Relaxed structures: LiNi2Sn

Biaxial strain was applied to LiNi2Sn in the (110) plane. Positive strain is tensile. The atoms and the rest of the lattice relaxed, so that the only stress is the imposed one.

LiNi2Sn (Fm-3m), -2% biaxial strain in the (110) plane, relaxed in PBE (VASP):
{"group": "Immm", "cell": {"a": 4.164, "b": 4.32, "c": 5.889}, "sites": [["Li", "2a", 0, 0, 0], ["Ni", "4j", 0, 0.5, 0.2551], ["Sn", "2c", 0, 0, 0.5]]}

LiNi2Sn (Fm-3m), -1% biaxial strain in the (110) plane, relaxed in PBE (VASP):
{"group": "Immm", "cell": {"a": 4.207, "b": 4.285, "c": 5.949}, "sites": [["Li", "2a", 0, 0, 0], ["Ni", "4j", 0, 0.5, 0.2525], ["Sn", "2c", 0, 0, 0.5]]}

LiNi2Sn (Fm-3m), +1% biaxial strain in the (110) plane, relaxed in PBE (VASP):
{"group": "Immm", "cell": {"a": 4.214, "b": 4.292, "c": 6.07}, "sites": [["Li", "2a", 0, 0, 0], ["Ni", "4j", 0, 0.5, 0.2524], ["Sn", "2c", 0, 0, 0.5]]}

LiNi2Sn (Fm-3m), +2% biaxial strain in the (110) plane, relaxed in PBE (VASP):
{"group": "Immm", "cell": {"a": 4.18, "b": 4.334, "c": 6.13}, "sites": [["Li", "2a", 0, 0, 0], ["Ni", "4j", 0, 0.5, 0.2547], ["Sn", "2c", 0, 0, 0.5]]}

LiNi2Sn (Fm-3m), +2% biaxial strain in the (110) plane, other dimensions held, relaxed in PBE (VASP):
{"group": "Immm", "cell": {"a": 4.249, "b": 4.334, "c": 6.13}, "sites": [["Li", "2a", 0, 0, 0], ["Ni", "4j", 0, 0.5, 0.2525], ["Sn", "2c", 0, 0, 0.5]]}
